Relaxed structures from a DFT study of interstitial Cu in Ta3N5 (Cmcm)

They can include metastable forms and reference structures, such as a clean host or a free molecule. Learned potentials proposed many of the starting structures, and made any amorphous part.

A periodic cell (CuN100Ta60, charge +3), relaxed in r2SCAN:
161
Lattice="5.8084 -5.1308 10.2984 5.8084 -5.1308 -10.2984 13.553 5.1308 0" pbc="T T T"
Ta 15.484 -1.369 -9.698
N 13.545 -1.991 -9.55
N 5.81 -4.653 -9.071
Ta 9.677 -3.094 -7.684
Ta 13.54 -3.141 -7.742
N 15.481 -2.455 -7.737
N 11.626 -2.417 -7.713
N 13.441 -4.666 -6.381
N 5.773 -4.646 -6.381
N 9.663 -4.642 -6.372
N 15.498 0.497 -6.408
N 9.68 -1.959 -5.904
N 13.582 -2.012 -5.867
N 17.388 -2.011 -5.87
N 21.283 -1.961 -5.916
Ta 15.487 -1.304 -5.886
Ta 9.663 -6.497 -5.769
Ta 7.732 -1.369 -5.769
Ta 11.614 -1.359 -5.777
Ta 19.357 -1.355 -5.777
Ta 13.473 -3.72 -4.571
Ta 17.502 -3.719 -4.573
Ta 5.797 -3.763 -4.53
Ta 9.65 -3.767 -4.519
Ta 15.489 1.354 -4.497
N 7.727 -3.157 -4.391
N 11.578 -3.167 -4.377
N 19.393 -3.16 -4.381
N 3.865 -3.143 -4.39
N 13.564 1.949 -4.388
N 15.486 -3.585 -4.221
N 15.489 -0.59 -4.001
N 9.659 -5.618 -3.927
N 13.586 -5.607 -3.91
N 7.747 -0.485 -3.926
N 11.604 -0.49 -3.934
N 19.357 -0.484 -3.934
Cu 15.487 -5.505 -3.628
N 11.575 -7.865 -2.574
Ta 9.658 -7.152 -2.574
N 5.795 -2.7 -2.573
N 9.663 -2.707 -2.568
N 13.54 -2.669 -2.589
N 17.432 -2.668 -2.592
N 21.299 -2.711 -2.568
Ta 3.875 -2.003 -2.571
Ta 7.738 -2.015 -2.581
Ta 11.607 -2.003 -2.569
Ta 19.366 -2 -2.565
N 11.633 2.416 -2.577
N 15.494 2.387 -2.583
Ta 13.56 3.105 -2.575
Ta 13.469 -7.176 -2.533
Ta 15.491 -1.995 -2.516
N 9.679 -5.616 -1.226
N 13.469 -5.614 -1.223
N 17.503 -5.613 -1.223
N 21.298 -5.62 -1.23
N 3.861 -0.471 -1.219
N 7.738 -0.487 -1.226
N 11.614 -0.479 -1.225
N 15.498 -0.491 -1.225
N 19.365 -0.473 -1.229
N 9.682 -8.298 -0.751
N 13.581 -8.316 -0.805
N 7.735 -3.161 -0.756
N 11.607 -3.153 -0.762
N 15.487 -3.186 -0.766
N 19.364 -3.147 -0.761
N 9.685 1.963 -0.763
N 13.558 1.966 -0.756
N 3.864 -3.137 -0.75
Ta 11.602 -8.914 -0.611
Ta 5.806 -3.759 -0.622
Ta 9.672 -3.762 -0.634
Ta 13.534 -3.756 -0.627
Ta 17.441 -3.755 -0.623
Ta 21.299 -3.765 -0.63
Ta 7.762 1.361 -0.617
Ta 11.619 1.374 -0.619
Ta 15.481 1.369 -0.601
Ta 9.69 -6.5 0.612
Ta 13.554 -6.495 0.62
Ta 17.428 -6.489 0.621
Ta 3.866 -1.413 0.622
Ta 7.738 -1.381 0.597
Ta 11.613 -1.376 0.599
Ta 15.487 -1.379 0.636
Ta 19.36 -1.37 0.613
Ta 13.546 3.756 0.623
N 21.302 -1.963 0.746
N 11.627 -7.115 0.753
N 15.492 -7.099 0.774
N 5.805 -1.974 0.773
N 9.675 -1.973 0.765
N 13.549 -1.98 0.756
N 17.424 -1.978 0.753
N 15.479 3.14 0.771
N 11.611 3.154 0.759
N 13.572 -4.651 1.218
N 5.788 -4.65 1.221
N 9.688 -4.646 1.226
N 17.42 -4.648 1.218
N 21.291 -4.649 1.22
N 3.874 0.474 1.245
N 7.754 0.471 1.221
N 11.603 0.473 1.222
N 15.477 0.47 1.229
Ta 21.298 -3.092 2.538
Ta 11.613 -8.239 2.57
N 13.55 -7.56 2.579
N 9.681 -7.532 2.578
Ta 5.781 -3.139 2.57
Ta 9.676 -3.126 2.55
Ta 13.575 -3.132 2.564
Ta 17.435 -3.113 2.565
N 3.86 -2.438 2.573
N 7.736 -2.441 2.583
N 11.622 -2.438 2.579
N 15.495 -2.437 2.568
N 19.368 -2.42 2.565
Ta 11.612 1.99 2.555
Ta 15.469 2.008 2.588
N 13.534 2.704 2.585
N 5.818 -4.665 3.922
N 13.552 -4.652 3.918
N 17.459 -4.654 3.912
N 9.663 -4.638 3.932
N 11.723 0.465 3.918
N 15.504 0.477 3.927
N 11.607 -7.102 4.389
N 5.791 -1.98 4.392
N 13.568 -1.976 4.389
N 17.438 -1.984 4.381
N 21.299 -2.03 4.41
N 9.679 -1.929 4.384
Ta 7.71 -1.409 4.438
Ta 11.646 -1.408 4.438
Ta 9.676 -6.517 4.534
Ta 15.508 -1.379 4.532
Ta 19.368 -1.385 4.53
Ta 9.679 -3.759 5.73
Ta 5.805 -3.782 5.764
Ta 13.565 -3.77 5.762
Ta 17.433 -3.769 5.763
Ta 15.513 1.363 5.767
N 3.873 -3.155 5.899
N 7.734 -3.155 5.92
N 11.629 -3.153 5.917
N 15.504 -3.16 5.899
N 9.677 -5.584 6.386
N 11.579 -0.475 6.388
N 15.509 -0.488 6.371
N 19.365 -0.499 6.374
N 9.68 -2.284 7.558
N 13.599 -2.726 7.722
Ta 15.519 -2.024 7.713
Ta 11.7 -2.044 7.762
N 19.363 -0.495 9.075
N 11.591 -3.188 9.488
Ta 9.682 -3.8 9.799

A periodic cell (CuN100Ta60, charge +2, atomic moments summing to 0.8 μB), relaxed in r2SCAN:
161
Lattice="5.8084 -5.1308 10.2984 5.8084 -5.1308 -10.2984 13.553 5.1308 0" pbc="T T T"
Ta 15.49 -1.362 -9.682
N 13.552 -1.953 -9.538
N 5.817 -4.646 -9.077
Ta 9.682 -3.109 -7.725
Ta 13.548 -3.103 -7.725
N 11.618 -2.398 -7.73
N 15.483 -2.417 -7.727
N 5.807 -4.642 -6.376
N 9.686 -4.648 -6.378
N 13.556 -4.637 -6.375
N 15.494 0.486 -6.376
N 9.686 -1.974 -5.908
N 13.552 -1.965 -5.909
N 17.419 -1.965 -5.911
N 21.295 -1.952 -5.913
Ta 7.749 -1.369 -5.769
Ta 11.619 -1.365 -5.761
Ta 15.485 -1.366 -5.77
Ta 19.342 -1.357 -5.763
Ta 9.682 -6.484 -5.744
Ta 5.812 -3.75 -4.544
Ta 13.556 -3.753 -4.53
Ta 17.428 -3.756 -4.539
Ta 9.685 -3.747 -4.532
Ta 15.495 1.377 -4.543
N 3.876 -3.153 -4.385
N 7.747 -3.155 -4.386
N 15.492 -3.151 -4.389
N 19.364 -3.151 -4.392
N 11.62 -3.148 -4.388
N 13.558 1.982 -4.395
N 9.683 -5.61 -3.928
N 13.564 -5.605 -3.922
N 7.759 -0.477 -3.926
N 11.626 -0.471 -3.923
N 15.497 -0.472 -3.928
N 19.349 -0.471 -3.926
N 11.624 -7.833 -2.578
Ta 9.691 -7.151 -2.572
Ta 13.564 -7.149 -2.579
N 5.814 -2.698 -2.568
N 9.685 -2.692 -2.578
N 13.558 -2.7 -2.571
N 17.429 -2.676 -2.575
N 21.3 -2.705 -2.575
Ta 3.879 -2.004 -2.583
Ta 7.765 -1.999 -2.581
Ta 11.625 -2.007 -2.574
Ta 15.487 -1.999 -2.595
Ta 19.372 -2.002 -2.595
N 11.617 2.436 -2.581
N 15.489 2.431 -2.569
Ta 13.544 3.127 -2.584
N 9.697 -5.615 -1.23
N 13.566 -5.613 -1.231
N 17.427 -5.595 -1.246
N 21.298 -5.61 -1.236
N 3.887 -0.48 -1.223
N 7.735 -0.471 -1.226
N 11.604 -0.478 -1.225
N 15.408 -0.471 -1.234
N 19.452 -0.472 -1.235
N 9.692 -8.295 -0.767
N 13.566 -8.287 -0.763
N 3.874 -3.174 -0.762
N 7.754 -3.154 -0.76
N 11.617 -3.161 -0.767
N 9.675 1.98 -0.765
N 13.545 1.973 -0.761
Ta 17.429 -3.784 -0.673
Ta 5.836 -3.736 -0.68
N 15.497 -3.131 -0.737
N 19.361 -3.132 -0.739
Ta 15.467 1.395 -0.679
Ta 11.632 -8.892 -0.622
Ta 9.689 -3.765 -0.623
Ta 13.539 -3.771 -0.628
Ta 21.322 -3.77 -0.63
Ta 7.742 1.384 -0.62
Ta 11.605 1.374 -0.619
Ta 9.714 -6.493 0.619
Ta 13.564 -6.496 0.62
Ta 17.43 -6.484 0.634
Ta 3.874 -1.361 0.606
Ta 7.742 -1.354 0.615
Ta 11.589 -1.359 0.617
Ta 15.413 -1.419 0.574
Ta 19.443 -1.418 0.573
Ta 13.55 3.768 0.613
N 11.633 -7.105 0.756
N 15.498 -7.095 0.761
N 5.812 -1.982 0.761
N 9.673 -1.969 0.757
N 13.518 -1.971 0.762
N 21.339 -1.971 0.761
N 17.429 -1.784 0.819
N 11.616 3.164 0.755
N 15.489 3.15 0.76
N 5.761 -4.653 1.239
N 9.697 -4.643 1.222
N 13.552 -4.643 1.217
N 17.429 -4.586 1.184
N 21.308 -4.641 1.215
N 3.881 0.483 1.226
N 7.733 0.496 1.224
N 11.598 0.491 1.224
N 15.542 0.478 1.239
Cu 17.428 0.203 1.465
Ta 11.623 -8.242 2.571
N 9.695 -7.554 2.577
N 13.562 -7.555 2.574
Ta 5.848 -3.065 2.614
Ta 9.692 -3.112 2.576
Ta 13.545 -3.123 2.585
Ta 17.427 -3.117 2.609
Ta 21.312 -3.12 2.581
N 3.874 -2.487 2.559
N 7.764 -2.413 2.577
N 11.614 -2.422 2.578
N 15.482 -2.443 2.562
N 19.377 -2.44 2.563
Ta 11.6 2.024 2.569
Ta 15.452 2.067 2.613
N 13.534 2.715 2.576
N 5.816 -4.637 3.917
N 9.684 -4.644 3.924
N 13.552 -4.649 3.923
N 17.425 -4.641 3.92
N 11.616 0.492 3.922
N 15.491 0.495 3.915
N 11.625 -7.1 4.388
N 5.813 -1.952 4.388
N 9.685 -1.966 4.394
N 13.552 -1.967 4.385
N 17.429 -1.951 4.38
N 21.306 -1.966 4.385
Ta 9.689 -6.495 4.525
Ta 7.763 -1.35 4.54
Ta 11.617 -1.36 4.527
Ta 15.481 -1.363 4.525
Ta 19.375 -1.363 4.523
Ta 5.814 -3.756 5.775
Ta 9.683 -3.758 5.765
Ta 13.559 -3.758 5.765
Ta 17.431 -3.754 5.773
Ta 15.493 1.372 5.774
N 3.875 -3.158 5.908
N 7.748 -3.155 5.907
N 11.621 -3.156 5.906
N 15.494 -3.151 5.9
N 9.686 -5.611 6.376
N 11.62 -0.476 6.372
N 15.48 -0.478 6.366
N 19.369 -0.478 6.367
N 9.687 -2.705 7.721
N 13.554 -2.701 7.717
Ta 11.622 -2.019 7.701
Ta 15.487 -2.015 7.716
N 19.369 -0.481 9.069
N 11.62 -3.112 9.546
Ta 9.689 -3.75 9.679

A periodic cell (CuN50Ta30, charge +1), relaxed in r2SCAN:
81
Lattice="0 -10.2616 0 0 0 10.2984 -9.6807 -5.1308 0" pbc="T T T"
Ta -7.728 -11.672 0.609
Ta -3.854 -11.671 0.613
Ta -9.668 -6.529 0.613
Ta -5.787 -6.529 0.615
Ta -1.92 -6.539 0.612
N -9.665 -12.267 0.746
N -5.796 -12.27 0.747
N -7.732 -7.133 0.751
N -3.859 -7.138 0.751
N -1.922 -2.008 0.751
N -9.655 -14.943 1.215
N -7.732 -9.807 1.215
N -3.849 -9.817 1.22
N -5.814 -4.682 1.214
N -1.934 -4.686 1.22
Ta -9.678 -13.408 2.555
N -7.734 -12.716 2.562
Ta -7.74 -8.272 2.562
Ta -3.856 -8.282 2.559
N -9.672 -7.589 2.572
N -5.794 -7.59 2.57
N -1.922 -7.597 2.562
Ta -1.945 -3.152 2.559
Ta -5.806 -3.146 2.558
N -3.864 -2.465 2.563
N -7.727 -9.794 3.913
N -3.858 -9.807 3.917
N -0.008 -9.807 3.911
N -5.759 -4.676 3.913
N -1.917 -4.675 3.916
N -9.667 -12.258 4.37
N -5.798 -12.259 4.372
N -7.731 -7.105 4.379
N -3.85 -7.129 4.373
N -1.932 -1.997 4.375
Ta -7.73 -11.652 4.509
Ta -3.862 -11.655 4.519
Ta -5.762 -6.536 4.478
Ta -1.917 -6.523 4.521
Ta -0.013 -1.406 4.476
Ta -7.73 -8.925 5.749
Ta -0.001 -8.884 5.739
Ta -5.781 -3.752 5.743
Ta -3.863 -8.925 5.756
Ta -1.919 -3.794 5.758
N -7.73 -13.409 5.884
N -9.666 -8.309 5.904
N -5.788 -8.307 5.906
N -1.921 -8.313 5.897
N -3.855 -3.187 5.896
N -7.732 -10.76 6.364
N -3.865 -10.774 6.363
N -9.664 -5.627 6.381
N -5.805 -5.629 6.38
N -1.919 -5.643 6.364
Cu -7.736 -5.753 6.457
N -9.658 -12.991 7.711
N -5.797 -12.992 7.708
Ta -7.721 -12.289 7.714
N -3.831 -7.878 7.721
N -7.727 -7.799 7.701
Ta -1.901 -7.176 7.719
N -1.943 -2.748 7.717
Ta -3.86 -2.046 7.717
Ta -5.741 -7.221 7.761
Ta -0.02 -2.091 7.756
N -7.728 -10.767 9.063
N -3.85 -10.781 9.066
N -5.77 -5.657 9.065
N -1.926 -5.649 9.066
N -0.004 -0.527 9.064
N -7.73 -13.449 9.524
N -9.671 -8.341 9.528
N -5.787 -8.342 9.53
N -1.912 -8.326 9.532
N -3.867 -3.195 9.531
Ta -9.667 -14.061 9.668
Ta -7.732 -8.928 9.693
Ta -3.841 -8.937 9.678
Ta -5.801 -3.797 9.669
Ta -1.944 -3.804 9.679

A periodic cell (CuN50Ta30, charge +3), relaxed in r2SCAN:
81
Lattice="0 -10.2616 0 0 0 10.2984 -9.6807 -5.1308 0" pbc="T T T"
Ta -7.739 -11.662 0.647
Ta -5.849 -6.571 0.727
Ta -1.9 -6.565 0.734
N -1.975 -2.048 0.747
Ta -0.005 -1.396 0.651
N -9.678 -12.263 0.767
N -5.782 -12.308 0.752
Ta -3.873 -11.603 0.753
N -3.877 -7.168 0.764
N -7.759 -7.131 0.773
N -7.719 -9.818 1.248
N -0.033 -9.813 1.246
N -3.87 -9.791 1.279
N -5.894 -4.706 1.258
N -1.862 -4.702 1.261
Ta -9.671 -13.427 2.608
N -7.745 -12.737 2.586
Ta -7.78 -8.293 2.609
Ta -3.886 -8.242 2.61
N -5.821 -7.581 2.59
N -1.936 -7.577 2.593
Ta -5.829 -3.174 2.62
Ta -1.941 -3.172 2.62
N -3.879 -2.472 2.616
N -0.016 -2.471 2.583
N -9.675 -14.949 3.94
N -7.753 -9.816 3.943
N -3.869 -9.809 3.945
N -5.792 -4.686 3.96
N -1.937 -4.685 3.962
N -5.815 -12.272 4.409
N -7.747 -7.143 4.404
N -3.878 -7.129 4.405
N -0.009 -7.146 4.412
N -1.941 -2.011 4.411
Ta -7.753 -11.668 4.55
Ta -3.877 -11.694 4.556
Ta -5.822 -6.527 4.565
Ta -1.929 -6.528 4.564
Ta -0.002 -1.404 4.551
Ta -3.875 -8.938 5.711
Ta -9.664 -14.066 5.784
Ta -7.765 -8.939 5.783
Ta -5.826 -3.785 5.799
Ta -1.925 -3.784 5.798
N -7.741 -13.455 5.923
N -1.95 -8.341 5.949
N -3.873 -3.174 5.934
N -0.004 -3.194 5.928
N -5.796 -8.341 5.951
N -7.762 -10.781 6.388
N -3.878 -10.756 6.408
N -9.676 -5.65 6.387
N -5.845 -5.645 6.407
N -1.928 -5.644 6.41
N -9.652 -13.024 7.735
Ta -7.73 -12.3 7.736
Ta -3.867 -12.284 7.7
N -7.774 -7.884 7.738
Ta -5.879 -7.217 7.698
Ta -1.866 -7.22 7.692
Ta -0.004 -2.036 7.734
N -5.81 -12.986 7.759
N -3.873 -7.619 7.838
N -1.937 -2.717 7.767
Cu -3.874 -5.473 8.815
N -7.739 -10.789 9.101
N -5.754 -5.646 9.083
N -2 -5.642 9.087
N -0.017 -0.527 9.102
N -3.882 -10.862 9.178
N -3.88 -3.535 9.43
N -5.803 -8.326 9.544
N -1.947 -8.319 9.539
N -7.779 -13.455 9.559
N -9.65 -8.327 9.563
Ta -7.731 -8.944 9.7
Ta -3.879 -8.931 9.704
Ta -0.025 -8.938 9.692
Ta -5.899 -3.756 9.745
Ta -1.853 -3.748 9.745

A periodic cell (CuN50Ta30, charge +2, atomic moments summing to 0.9 μB), relaxed in r2SCAN:
81
Lattice="0 -10.2616 0 0 0 10.2984 -9.6807 -5.1308 0" pbc="T T T"
Ta -7.72 -11.714 0.579
Ta -3.869 -11.715 0.574
Ta -5.797 -6.553 0.575
Ta -1.907 -6.55 0.581
Ta -0.003 -1.422 0.589
N -9.661 -12.268 0.74
N -5.798 -12.321 0.724
N -7.741 -7.17 0.733
N -3.858 -7.167 0.73
N -1.938 -2.013 0.739
N -9.676 -14.962 1.19
N -7.457 -9.844 1.245
N -4.135 -9.844 1.245
N -5.803 -4.712 1.183
N -1.924 -4.702 1.193
Ta -9.668 -13.434 2.545
N -7.722 -12.756 2.545
Cu -5.8 -10.149 2.538
Ta -7.753 -8.208 2.548
Ta -3.856 -8.208 2.544
N -1.916 -7.635 2.546
N -5.802 -7.52 2.549
Ta -5.806 -3.225 2.545
Ta -1.948 -3.174 2.545
N -3.88 -2.495 2.546
N -0.007 -2.49 2.545
N -7.446 -9.842 3.848
N -9.672 -14.962 3.9
N -4.136 -9.841 3.85
N -5.8 -4.712 3.912
N -1.916 -4.703 3.901
N -9.662 -12.273 4.349
N -5.8 -12.32 4.366
N -7.744 -7.173 4.36
N -3.858 -7.166 4.359
N -1.939 -2.013 4.35
Ta -7.721 -11.711 4.511
Ta -3.873 -11.714 4.515
Ta -5.797 -6.553 4.519
Ta -1.909 -6.552 4.509
Ta -0.008 -1.419 4.507
Ta -9.675 -14.083 5.743
Ta -1.922 -3.82 5.741
Ta -7.723 -8.933 5.762
Ta -3.878 -8.936 5.752
Ta -5.799 -3.813 5.755
N -7.733 -13.461 5.885
N -9.662 -8.351 5.868
N -1.933 -8.355 5.87
N -5.795 -8.325 5.894
N -3.858 -3.199 5.886
N -7.808 -10.789 6.323
N -3.804 -10.787 6.328
N -9.662 -5.672 6.348
N -1.936 -5.672 6.347
N -5.8 -5.661 6.359
N -9.675 -13.017 7.693
N -5.796 -12.977 7.698
Ta -7.74 -12.318 7.695
N -7.727 -7.932 7.695
N -3.864 -7.92 7.699
Ta -9.672 -7.204 7.697
Ta -5.785 -7.196 7.696
Ta -1.907 -7.206 7.694
N -1.914 -2.755 7.697
Ta -3.84 -2.055 7.694
N -9.661 -5.673 9.041
N -5.798 -5.661 9.034
N -1.931 -5.672 9.04
N -7.791 -10.788 9.063
N -3.804 -10.788 9.062
N -7.736 -13.462 9.505
N -9.662 -8.351 9.527
N -1.932 -8.354 9.523
N -5.798 -8.327 9.503
N -3.86 -3.2 9.507
Ta -9.677 -14.085 9.647
Ta -7.724 -8.933 9.63
Ta -3.88 -8.932 9.633
Ta -5.803 -3.812 9.633
Ta -1.926 -3.821 9.648

A periodic cell (CuN50Ta30, charge +2, atomic moments summing to 0.8 μB), relaxed in r2SCAN:
81
Lattice="0 -10.2616 0 0 0 10.2984 -9.6807 -5.1308 0" pbc="T T T"
Ta -9.667 -6.498 0.616
Ta -5.805 -6.504 0.634
Ta -1.95 -6.503 0.615
N -5.814 -12.129 0.655
Ta -7.819 -11.652 0.696
Ta -3.799 -11.658 0.7
N -7.742 -7.12 0.75
N -3.883 -7.113 0.756
N -0.033 -7.121 0.753
N -1.909 -1.987 0.758
N -7.824 -9.786 1.224
N -3.824 -9.786 1.221
N -0.003 -9.789 1.217
N -1.952 -4.659 1.217
N -5.807 -4.627 1.198
N -7.736 -12.703 2.536
N -3.892 -2.445 2.536
Ta -7.761 -8.264 2.586
Ta -3.887 -8.262 2.585
Ta -0.036 -8.273 2.571
N -5.817 -7.554 2.567
N -1.949 -7.589 2.57
Ta -5.82 -3.16 2.588
Ta -1.925 -3.143 2.576
N -0.001 -2.453 2.57
N -7.71 -9.794 3.923
N -3.902 -9.795 3.922
N -0.003 -9.8 3.912
N -5.82 -4.656 3.911
N -1.927 -4.671 3.913
N -5.815 -12.25 4.381
N -9.677 -12.25 4.364
N -7.752 -7.119 4.388
N -3.879 -7.119 4.385
N -1.953 -1.99 4.368
Ta -7.749 -11.637 4.533
Ta -3.879 -11.637 4.535
Ta -5.814 -6.533 4.53
Ta -1.935 -6.524 4.522
Ta -0.011 -1.39 4.523
Ta -0.017 -8.921 5.744
Ta -5.811 -3.777 5.742
Ta -1.926 -3.79 5.747
Ta -7.755 -8.905 5.765
Ta -3.873 -8.905 5.763
N -7.749 -13.448 5.908
N -5.811 -8.294 5.904
N -1.94 -8.305 5.897
N -3.873 -3.189 5.906
N 0.001 -3.173 5.898
N -7.792 -10.765 6.37
N -3.849 -10.765 6.37
N -5.811 -5.617 6.363
N -1.936 -5.631 6.362
N -0.024 -0.499 6.362
N -5.808 -12.912 7.735
Ta -7.792 -12.334 7.673
N -0.023 -7.855 7.717
N -7.743 -7.849 7.724
N -3.878 -7.848 7.72
Ta -9.668 -7.157 7.707
Ta -5.803 -7.155 7.705
Ta -1.941 -7.156 7.706
N -1.918 -2.73 7.71
Ta -3.814 -2.072 7.677
N -7.699 -10.741 9.058
N -3.903 -10.742 9.056
N -9.669 -5.632 9.066
N -5.811 -5.631 9.066
N -1.954 -5.631 9.066
Cu -5.805 -10.921 9.215
N -7.752 -13.417 9.531
N -5.811 -8.305 9.54
N -1.933 -8.303 9.529
N -3.871 -3.151 9.534
N -0.016 -3.172 9.526
Ta -5.819 -3.788 9.636
Ta 0 -8.911 9.662
Ta -7.796 -8.838 9.702
Ta -3.843 -8.846 9.699
Ta -1.957 -3.784 9.67

A periodic cell (CuN50Ta30, charge +2, net moment 1 μB), relaxed in HSE06:
81
Lattice="0 -10.2616 0 0 0 10.2984 -9.6807 -5.1308 0" pbc="T T T"
Ta -7.822 -11.696 0.568
Ta -3.796 -11.69 0.566
Ta -9.664 -6.499 0.618
Ta -5.811 -6.503 0.624
Ta -1.955 -6.502 0.617
N -5.81 -12.046 0.83
N -7.747 -7.125 0.769
N -3.883 -7.123 0.767
N -0.034 -7.119 0.761
N -1.912 -1.992 0.763
N -7.691 -9.795 1.234
N -3.937 -9.792 1.235
N 0 -9.781 1.214
N -1.949 -4.653 1.212
N -5.81 -4.604 1.174
Cu -5.815 -10.073 1.468
N -7.759 -12.716 2.559
Ta -0.011 -8.266 2.588
Ta -7.803 -8.207 2.618
Ta -3.842 -8.208 2.616
N -5.817 -7.614 2.553
N -1.933 -7.561 2.581
Ta -5.824 -3.132 2.603
Ta -1.958 -3.135 2.585
N -3.873 -2.45 2.562
N -0.021 -2.421 2.582
N -7.735 -9.777 3.918
N -3.881 -9.777 3.921
N -0.014 -9.784 3.939
N -5.811 -4.659 3.925
N -1.928 -4.652 3.936
N -5.816 -12.245 4.377
N -7.753 -7.102 4.385
N -3.877 -7.101 4.386
N -0.003 -7.111 4.386
N -1.948 -1.983 4.387
Ta -7.756 -11.637 4.524
Ta -3.87 -11.639 4.524
Ta -1.923 -6.495 4.546
Ta -0.022 -1.369 4.545
Ta -5.812 -6.501 4.556
Ta -7.75 -8.893 5.761
Ta -3.869 -8.892 5.759
Ta 0 -8.889 5.768
Ta -1.936 -3.76 5.767
Ta -5.81 -3.75 5.763
N -7.741 -13.41 5.911
N -9.679 -8.284 5.914
N -5.807 -8.282 5.916
N -1.936 -8.284 5.919
N -3.872 -3.149 5.911
N -7.748 -10.743 6.353
N -3.877 -10.742 6.354
N -5.812 -5.614 6.364
N -1.935 -5.613 6.373
N -0.008 -0.479 6.372
N -9.672 -12.959 7.732
N -5.805 -12.949 7.719
Ta -7.737 -12.261 7.702
Ta -3.858 -12.26 7.7
N -7.743 -7.843 7.729
N -3.869 -7.839 7.731
Ta -5.798 -7.153 7.707
Ta -1.91 -7.14 7.714
N -1.937 -2.698 7.727
Ta -0.006 -2.008 7.713
N -7.803 -10.736 9.069
N -3.806 -10.734 9.07
N -9.665 -5.62 9.076
N -5.812 -5.61 9.061
N -1.951 -5.618 9.079
N -5.808 -8.267 9.545
N -1.936 -8.295 9.536
N -0.001 -3.162 9.536
N -7.735 -13.395 9.557
Ta -7.772 -8.872 9.618
Ta -3.853 -8.87 9.618
Ta -5.814 -3.796 9.625
N -3.882 -3.131 9.555
Ta -0.012 -8.908 9.671
Ta -1.934 -3.774 9.673

A periodic cell (CuN50Ta30, charge +1), relaxed in HSE06:
81
Lattice="0 -10.2616 0 0 0 10.2984 -9.6807 -5.1308 0" pbc="T T T"
Ta -7.788 -11.698 0.586
Ta -3.826 -11.692 0.581
Ta -9.667 -6.506 0.619
Ta -5.809 -6.493 0.62
Ta -1.95 -6.508 0.62
N -5.81 -12.174 0.775
N -7.741 -7.122 0.76
N -3.886 -7.125 0.756
N -0.03 -7.123 0.764
N -1.915 -1.996 0.763
N -7.726 -9.793 1.236
N -3.901 -9.792 1.236
N -0.008 -9.786 1.215
N -1.946 -4.657 1.214
N -5.809 -4.628 1.198
Cu -5.813 -10.106 1.434
N -7.755 -12.716 2.559
Ta -0.019 -8.261 2.579
Ta -7.767 -8.217 2.595
Ta -3.878 -8.216 2.593
N -1.946 -7.564 2.577
N -5.814 -7.496 2.59
Ta -5.821 -3.131 2.588
Ta -1.948 -3.131 2.581
N -3.87 -2.448 2.566
N -0.004 -2.429 2.579
N -7.733 -9.773 3.929
N -3.889 -9.773 3.927
N -0.009 -9.783 3.936
N -1.93 -4.652 3.934
N -5.811 -4.643 3.934
N -5.816 -12.233 4.372
N -7.751 -7.105 4.392
N -3.875 -7.104 4.393
N -0.004 -7.11 4.378
N -1.942 -1.98 4.382
Ta -7.753 -11.628 4.531
Ta -3.871 -11.631 4.526
Ta -5.811 -6.496 4.541
Ta -1.934 -6.5 4.54
Ta -0.009 -1.372 4.537
Ta -7.748 -8.881 5.763
Ta -3.873 -8.887 5.762
Ta -0.002 -8.892 5.764
Ta -5.811 -3.75 5.766
Ta -1.938 -3.758 5.765
N -7.746 -13.407 5.913
N -5.807 -8.273 5.917
N -1.935 -8.283 5.915
N -0.001 -3.154 5.914
N -3.873 -3.146 5.912
N -7.752 -10.738 6.357
N -3.874 -10.741 6.358
N -5.812 -5.599 6.374
N -1.938 -5.612 6.369
N -0.005 -0.48 6.369
N -9.678 -12.959 7.729
N -5.81 -12.946 7.727
Ta -7.742 -12.261 7.71
Ta -3.858 -12.266 7.709
N -7.745 -7.831 7.727
N -3.871 -7.83 7.728
Ta -9.678 -7.141 7.716
Ta -5.801 -7.138 7.711
Ta -1.92 -7.141 7.718
N -1.935 -2.698 7.725
N -7.78 -10.742 9.077
N -3.833 -10.741 9.076
N -9.67 -5.621 9.078
N -5.812 -5.6 9.071
N -1.94 -5.621 9.08
N -7.749 -13.407 9.544
N -9.677 -8.293 9.532
N -5.811 -8.27 9.52
N -1.942 -8.296 9.531
N -3.868 -3.148 9.538
Ta -7.759 -8.881 9.646
Ta -3.868 -8.877 9.642
Ta -0.016 -8.906 9.674
Ta -5.811 -3.77 9.655
Ta -1.931 -3.774 9.674
